Computed properties of Sc4SbGaN2 (P-6m2)

This crystal was built from Sc4InGaN2 (P-6m2) by replacing In by Sb.

Our DFT code relaxed the cell in PBEsol, with our DFT code's soft PAW datasets, plane waves to 420 eV, Gaussian smearing of 0.1 eV. A copy was also relaxed with the hybrid HSE06 (our DFT code) and the machine-learned potential PET-OMat-S.

Computing times, on virtual CPUs of a shared Intel Xeon server
Method | k-points | One run
PBEsol (our DFT code) | 13×13×3 | 50 s on 1 CPU
r2SCAN (our DFT code) | 13×13×3 | 85 s on 1 CPU
MS-PBEl (VASP) | 13×13×3 | not given
HSE06 (our DFT code) | 11×11×3 | 98 s on 6 CPUs
PET-OMat-S | n/a | under 1 s on 1 CPU
One run is the wall time to compute the 8-atom cell from scratch, at fixed geometry with those k-points, plus any analysis of its bands, orbitals and charges, which differs between methods.

The resistivity is only the part that phonons cause in a perfect, ordered crystal, by the Boltzmann equation with harmonic phonons and no thermal expansion. In tests, half of 74 compounds measured 1.1 to 2 times r2SCAN's value, or 1.2 to 2.1 times PBEsol's, in part from their defects. A quarter measured more, carbides often several times as much, and a few about a third less than was computed. The mean over directions is the inverse of the mean conductivity, and is near a polycrystal's value. HSE06 tends to make a metal's bands too wide and its moments too large, so a GGA is often nearer to measurement.

The crystal is hexagonal (P-6m2). Its primitive cell in POSCAR format:
Sc4SbGaN2
1.0
3.247 0 0
-1.6235 2.812 0
0 0 13.9317
N Sc Ga Sb
2 4 1 1
Direct
0.6667 0.3333 0.2515
0.6667 0.3333 0.7485
0 0 0.3385
0 0 0.6615
0.3333 0.6667 0.1684
0.3333 0.6667 0.8316
0.3333 0.6667 0.5
0 0 0

At 0 K, PBEsol finds no imaginary vibration in a supercell of 400 atoms, though PET-OMat-S finds it unstable, with imaginary vibration in a supercell of 32 atoms (down to 75i cm⁻¹).

Formation energy (eV/atom): PBEsol gives −1.361, HSE06 gives −1.339, PET-OMat-S gives −1.268
Volume per atom (Å³): PBEsol gives 15.90, HSE06 gives 16.21, PET-OMat-S gives 16.52
Resistivity from phonons at 300 K (mean over directions), in μΩ cm: PBEsol gives 30.3
Bulk modulus (GPa): PBEsol gives 118, PET-OMat-S gives 107

It has no band gap in PBEsol, and the states at the Fermi level are mainly Sc d. It has none in HSE06 either.